Relaxed structures: Cd4Hg3S6Se

In Cd4Hg3S6Se at 1 GPa, every Cd atom was replaced by Mg, Zn or Pb. Each began in the structure of Cd4Hg3S6Se, and the atoms and the lattice relaxed at 1 GPa within its symmetry.

Cd4Hg3S6Se (R3m), at 1 GPa, relaxed in r2SCAN+rVV10 (our DFT code):
{"group": "R3m", "cell": {"a": 4.154, "c": 71.179}, "sites": [["Cd", "3a", 0, 0, 0.0014], ["Cd", "3a", 0, 0, 0.4282], ["Cd", "3a", 0, 0, 0.7149], ["Cd", "3a", 0, 0, 0.8557], ["Hg", "3a", 0, 0, 0.1422], ["Hg", "3a", 0, 0, 0.2881], ["Hg", "3a", 0, 0, 0.5696], ["S", "3a", 0, 0, 0.0369], ["S", "3a", 0, 0, 0.1779], ["S", "3a", 0, 0, 0.3235], ["S", "3a", 0, 0, 0.4637], ["S", "3a", 0, 0, 0.7503], ["S", "3a", 0, 0, 0.8911], ["Se", "3a", 0, 0, 0.6067]]}

Cd4Hg3S6Se (R3m), at 1 GPa, relaxed in optB88-vdW (SIESTA):
{"group": "R3m", "cell": {"a": 4.217, "c": 72.255}, "sites": [["Cd", "3a", 0, 0, 0.1444], ["Cd", "3a", 0, 0, 0.2851], ["Cd", "3a", 0, 0, 0.5718], ["Cd", "3a", 0, 0, 0.9984], ["Hg", "3a", 0, 0, 0.4308], ["Hg", "3a", 0, 0, 0.7117], ["Hg", "3a", 0, 0, 0.858], ["S", "3a", 0, 0, 0.1091], ["S", "3a", 0, 0, 0.2497], ["S", "3a", 0, 0, 0.5365], ["S", "3a", 0, 0, 0.6761], ["S", "3a", 0, 0, 0.8221], ["S", "3a", 0, 0, 0.963], ["Se", "3a", 0, 0, 0.3935]]}

Mg4Hg3S6Se (R3m), at 1 GPa, relaxed in r2SCAN (our DFT code):
{"group": "R3m", "cell": {"a": 4.089, "c": 70.026}, "sites": [["Hg", "3a", 0, 0, 0.1417], ["Hg", "3a", 0, 0, 0.2899], ["Hg", "3a", 0, 0, 0.5693], ["Mg", "3a", 0, 0, 0.0027], ["Mg", "3a", 0, 0, 0.427], ["Mg", "3a", 0, 0, 0.715], ["Mg", "3a", 0, 0, 0.8546], ["S", "3a", 0, 0, 0.0376], ["S", "3a", 0, 0, 0.1781], ["S", "3a", 0, 0, 0.3261], ["S", "3a", 0, 0, 0.4617], ["S", "3a", 0, 0, 0.7498], ["S", "3a", 0, 0, 0.8894], ["Se", "3a", 0, 0, 0.607]]}

Mg4Hg3S6Se (R3m), at 1 GPa, relaxed in PBEsol (our DFT code):
{"group": "R3m", "cell": {"a": 4.078, "c": 69.36}, "sites": [["Hg", "3a", 0, 0, 0.1417], ["Hg", "3a", 0, 0, 0.2896], ["Hg", "3a", 0, 0, 0.5691], ["Mg", "3a", 0, 0, 0.0024], ["Mg", "3a", 0, 0, 0.4271], ["Mg", "3a", 0, 0, 0.7149], ["Mg", "3a", 0, 0, 0.8546], ["S", "3a", 0, 0, 0.0376], ["S", "3a", 0, 0, 0.1782], ["S", "3a", 0, 0, 0.3258], ["S", "3a", 0, 0, 0.4622], ["S", "3a", 0, 0, 0.75], ["S", "3a", 0, 0, 0.8898], ["Se", "3a", 0, 0, 0.6069]]}

Mg4Hg3S6Se (R3m), at 1 GPa, relaxed in r2SCAN+rVV10 (our DFT code):
{"group": "R3m", "cell": {"a": 4.072, "c": 69.78}, "sites": [["Hg", "3a", 0, 0, 0.4306], ["Hg", "3a", 0, 0, 0.7101], ["Hg", "3a", 0, 0, 0.8582], ["Mg", "3a", 0, 0, 0.1454], ["Mg", "3a", 0, 0, 0.285], ["Mg", "3a", 0, 0, 0.573], ["Mg", "3a", 0, 0, 0.9973], ["S", "3a", 0, 0, 0.1106], ["S", "3a", 0, 0, 0.2502], ["S", "3a", 0, 0, 0.5382], ["S", "3a", 0, 0, 0.674], ["S", "3a", 0, 0, 0.8219], ["S", "3a", 0, 0, 0.9624], ["Se", "3a", 0, 0, 0.3931]]}

Mg4Hg3S6Se (R3m), at 1 GPa, relaxed in HSE06 (our DFT code):
{"group": "R3m", "cell": {"a": 4.092, "c": 69.883}, "sites": [["Hg", "3a", 0, 0, 0.4307], ["Hg", "3a", 0, 0, 0.7103], ["Hg", "3a", 0, 0, 0.8583], ["Mg", "3a", 0, 0, 0.1453], ["Mg", "3a", 0, 0, 0.2851], ["Mg", "3a", 0, 0, 0.573], ["Mg", "3a", 0, 0, 0.9973], ["S", "3a", 0, 0, 0.1104], ["S", "3a", 0, 0, 0.2502], ["S", "3a", 0, 0, 0.5381], ["S", "3a", 0, 0, 0.6741], ["S", "3a", 0, 0, 0.8219], ["S", "3a", 0, 0, 0.9624], ["Se", "3a", 0, 0, 0.3929]]}

Mg4Hg3S6Se (R3m), at 1 GPa, relaxed in optB88-vdW (SIESTA):
{"group": "R3m", "cell": {"a": 4.136, "c": 70.562}, "sites": [["Hg", "3a", 0, 0, 0.4311], ["Hg", "3a", 0, 0, 0.7098], ["Hg", "3a", 0, 0, 0.8583], ["Mg", "3a", 0, 0, 0.1456], ["Mg", "3a", 0, 0, 0.285], ["Mg", "3a", 0, 0, 0.5731], ["Mg", "3a", 0, 0, 0.9972], ["S", "3a", 0, 0, 0.1108], ["S", "3a", 0, 0, 0.2501], ["S", "3a", 0, 0, 0.5383], ["S", "3a", 0, 0, 0.6734], ["S", "3a", 0, 0, 0.8217], ["S", "3a", 0, 0, 0.9622], ["Se", "3a", 0, 0, 0.3931]]}

Zn4Hg3S6Se (R3m), at 1 GPa, relaxed in r2SCAN (our DFT code):
{"group": "R3m", "cell": {"a": 3.943, "c": 69.38}, "sites": [["Hg", "3a", 0, 0, 0.1412], ["Hg", "3a", 0, 0, 0.2923], ["Hg", "3a", 0, 0, 0.5696], ["S", "3a", 0, 0, 0.0385], ["S", "3a", 0, 0, 0.1774], ["S", "3a", 0, 0, 0.3283], ["S", "3a", 0, 0, 0.4589], ["S", "3a", 0, 0, 0.7489], ["S", "3a", 0, 0, 0.8873], ["Se", "3a", 0, 0, 0.6071], ["Zn", "3a", 0, 0, 0.0051], ["Zn", "3a", 0, 0, 0.4257], ["Zn", "3a", 0, 0, 0.7155], ["Zn", "3a", 0, 0, 0.8541]]}

Zn4Hg3S6Se (R3m), at 1 GPa, relaxed in PBEsol (our DFT code):
{"group": "R3m", "cell": {"a": 3.919, "c": 68.78}, "sites": [["Hg", "3a", 0, 0, 0.1412], ["Hg", "3a", 0, 0, 0.2923], ["Hg", "3a", 0, 0, 0.5695], ["S", "3a", 0, 0, 0.0386], ["S", "3a", 0, 0, 0.1774], ["S", "3a", 0, 0, 0.3283], ["S", "3a", 0, 0, 0.4591], ["S", "3a", 0, 0, 0.749], ["S", "3a", 0, 0, 0.8874], ["Se", "3a", 0, 0, 0.607], ["Zn", "3a", 0, 0, 0.005], ["Zn", "3a", 0, 0, 0.4257], ["Zn", "3a", 0, 0, 0.7155], ["Zn", "3a", 0, 0, 0.854]]}

Zn4Hg3S6Se (R3m), at 1 GPa, relaxed in r2SCAN+rVV10 (our DFT code):
{"group": "R3m", "cell": {"a": 3.92, "c": 69.184}, "sites": [["Hg", "3a", 0, 0, 0.4303], ["Hg", "3a", 0, 0, 0.7075], ["Hg", "3a", 0, 0, 0.8587], ["S", "3a", 0, 0, 0.1127], ["S", "3a", 0, 0, 0.2512], ["S", "3a", 0, 0, 0.5412], ["S", "3a", 0, 0, 0.6717], ["S", "3a", 0, 0, 0.8226], ["S", "3a", 0, 0, 0.9615], ["Se", "3a", 0, 0, 0.393], ["Zn", "3a", 0, 0, 0.1459], ["Zn", "3a", 0, 0, 0.2845], ["Zn", "3a", 0, 0, 0.5743], ["Zn", "3a", 0, 0, 0.9949]]}

Zn4Hg3S6Se (R3m), at 1 GPa, relaxed in HSE06 (our DFT code):
{"group": "R3m", "cell": {"a": 3.971, "c": 69.233}, "sites": [["Hg", "3a", 0, 0, 0.1412], ["Hg", "3a", 0, 0, 0.2917], ["Hg", "3a", 0, 0, 0.5695], ["S", "3a", 0, 0, 0.0384], ["S", "3a", 0, 0, 0.1775], ["S", "3a", 0, 0, 0.3278], ["S", "3a", 0, 0, 0.4595], ["S", "3a", 0, 0, 0.7491], ["S", "3a", 0, 0, 0.8879], ["Se", "3a", 0, 0, 0.6071], ["Zn", "3a", 0, 0, 0.0047], ["Zn", "3a", 0, 0, 0.426], ["Zn", "3a", 0, 0, 0.7154], ["Zn", "3a", 0, 0, 0.8543]]}

Zn4Hg3S6Se (R3m), at 1 GPa, relaxed in optB88-vdW (SIESTA):
{"group": "R3m", "cell": {"a": 3.994, "c": 70.399}, "sites": [["Hg", "3a", 0, 0, 0.1411], ["Hg", "3a", 0, 0, 0.2924], ["Hg", "3a", 0, 0, 0.5693], ["S", "3a", 0, 0, 0.0386], ["S", "3a", 0, 0, 0.1773], ["S", "3a", 0, 0, 0.3284], ["S", "3a", 0, 0, 0.459], ["S", "3a", 0, 0, 0.7489], ["S", "3a", 0, 0, 0.8873], ["Se", "3a", 0, 0, 0.607], ["Zn", "3a", 0, 0, 0.0053], ["Zn", "3a", 0, 0, 0.4257], ["Zn", "3a", 0, 0, 0.7156], ["Zn", "3a", 0, 0, 0.854]]}

Pb4Hg3S6Se (R3m), at 1 GPa, relaxed in r2SCAN (our DFT code):
{"group": "R3m", "cell": {"a": 4.212, "c": 84.076}, "sites": [["Hg", "3a", 0, 0, 0.4281], ["Hg", "3a", 0, 0, 0.7179], ["Hg", "3a", 0, 0, 0.8542], ["Pb", "3a", 0, 0, 0.0043], ["Pb", "3a", 0, 0, 0.1403], ["Pb", "3a", 0, 0, 0.2852], ["Pb", "3a", 0, 0, 0.5662], ["S", "3a", 0, 0, 0.1034], ["S", "3a", 0, 0, 0.2488], ["S", "3a", 0, 0, 0.5293], ["S", "3a", 0, 0, 0.6865], ["S", "3a", 0, 0, 0.8226], ["S", "3a", 0, 0, 0.9678], ["Se", "3a", 0, 0, 0.3954]]}

Pb4Hg3S6Se (R3m), at 1 GPa, relaxed in PBEsol (our DFT code):
{"group": "R3m", "cell": {"a": 4.189, "c": 82.591}, "sites": [["Hg", "3a", 0, 0, 0.1457], ["Hg", "3a", 0, 0, 0.2823], ["Hg", "3a", 0, 0, 0.5718], ["Pb", "3a", 0, 0, 0.4339], ["Pb", "3a", 0, 0, 0.7151], ["Pb", "3a", 0, 0, 0.8597], ["Pb", "3a", 0, 0, 0.9961], ["S", "3a", 0, 0, 0.0322], ["S", "3a", 0, 0, 0.1773], ["S", "3a", 0, 0, 0.3136], ["S", "3a", 0, 0, 0.4704], ["S", "3a", 0, 0, 0.751], ["S", "3a", 0, 0, 0.8964], ["Se", "3a", 0, 0, 0.6045]]}

Pb4Hg3S6Se (R3m), at 1 GPa, relaxed in r2SCAN+rVV10 (our DFT code):
{"group": "R3m", "cell": {"a": 4.177, "c": 83.796}, "sites": [["Hg", "3a", 0, 0, 0.1459], ["Hg", "3a", 0, 0, 0.2822], ["Hg", "3a", 0, 0, 0.572], ["Pb", "3a", 0, 0, 0.434], ["Pb", "3a", 0, 0, 0.715], ["Pb", "3a", 0, 0, 0.8598], ["Pb", "3a", 0, 0, 0.9959], ["S", "3a", 0, 0, 0.0321], ["S", "3a", 0, 0, 0.1773], ["S", "3a", 0, 0, 0.3134], ["S", "3a", 0, 0, 0.4705], ["S", "3a", 0, 0, 0.7511], ["S", "3a", 0, 0, 0.8965], ["Se", "3a", 0, 0, 0.6044]]}

Pb4Hg3S6Se (R3m), at 1 GPa, relaxed in HSE06 (our DFT code):
{"group": "R3m", "cell": {"a": 4.225, "c": 83.907}, "sites": [["Hg", "3a", 0, 0, 0.1458], ["Hg", "3a", 0, 0, 0.2819], ["Hg", "3a", 0, 0, 0.5719], ["Pb", "3a", 0, 0, 0.4337], ["Pb", "3a", 0, 0, 0.7146], ["Pb", "3a", 0, 0, 0.8595], ["Pb", "3a", 0, 0, 0.9955], ["S", "3a", 0, 0, 0.0323], ["S", "3a", 0, 0, 0.1775], ["S", "3a", 0, 0, 0.3135], ["S", "3a", 0, 0, 0.4709], ["S", "3a", 0, 0, 0.7513], ["S", "3a", 0, 0, 0.8969], ["Se", "3a", 0, 0, 0.6048]]}

Pb4Hg3S6Se (R3m), at 1 GPa, relaxed in optB88-vdW (SIESTA):
{"group": "R3m", "cell": {"a": 4.288, "c": 83.627}, "sites": [["Hg", "3a", 0, 0, 0.1457], ["Hg", "3a", 0, 0, 0.2824], ["Hg", "3a", 0, 0, 0.5716], ["Pb", "3a", 0, 0, 0.4339], ["Pb", "3a", 0, 0, 0.7152], ["Pb", "3a", 0, 0, 0.8598], ["Pb", "3a", 0, 0, 0.9964], ["S", "3a", 0, 0, 0.0322], ["S", "3a", 0, 0, 0.1773], ["S", "3a", 0, 0, 0.3139], ["S", "3a", 0, 0, 0.4701], ["S", "3a", 0, 0, 0.751], ["S", "3a", 0, 0, 0.896], ["Se", "3a", 0, 0, 0.6044]]}
